Trigonal InGaSb2 from first principles

This crystal was modelled from InGaN2 (P3m1; itself made from InN by substitution) by replacing N by Sb.

We optimised the atoms and lattice with plane-wave PBEsol in our DFT code, keeping the symmetry. For comparison we relaxed it with the machine-learned potential PET-OMat-S, r2SCAN+rVV10 (our DFT code) and rev-vdW-DF2 (VASP).

Computing times, on virtual CPUs of a shared Intel Xeon (Granite Rapids) server
Method | k-points | One run
PBEsol (our DFT code) | 8×8×4 | 43 s on 1 CPU
rev-vdW-DF2 (VASP) | 8×8×4 | not given
r2SCAN+rVV10 (our DFT code) | 8×8×4 | 38 s on 1 CPU
PET-OMat-S | n/a | under 1 s on 1 CPU
One run is the wall time to compute the 4-atom cell from scratch, at fixed geometry with those k-points, plus any analysis of its bands, orbitals and charges, which differs between methods.

The crystal is trigonal, P3m1 (No. 156), with a = 4.452 Å, c = 7.353 Å. Its sites are Sb 1b (1/3, 2/3, 0.889), 1a (0, 0, 0.363); Ga 1a (0, 0, 0.002); In 1b (1/3, 2/3, 0.506). In has 4 Sb at 2.78 to 2.82 Å; Ga has 4 Sb at 2.66 to 2.70 Å.

At 0 K, PBEsol finds no imaginary vibration at the zone centre.

Property | PBEsol | PET-OMat-S | r2SCAN+rVV10 | rev-vdW-DF2
Formation energy (eV/atom) | −0.066 | −0.104 | −0.166 | −0.062
Volume per atom (Å³) | 31.55 | 33.36 | 31.54 | 32.57
Bulk modulus (GPa) | 46 | 39 | 49 | n/a
Highest TO phonon at Γ (cm⁻¹) | 204 | 189 | 211 | 200

It has no band gap in PBEsol.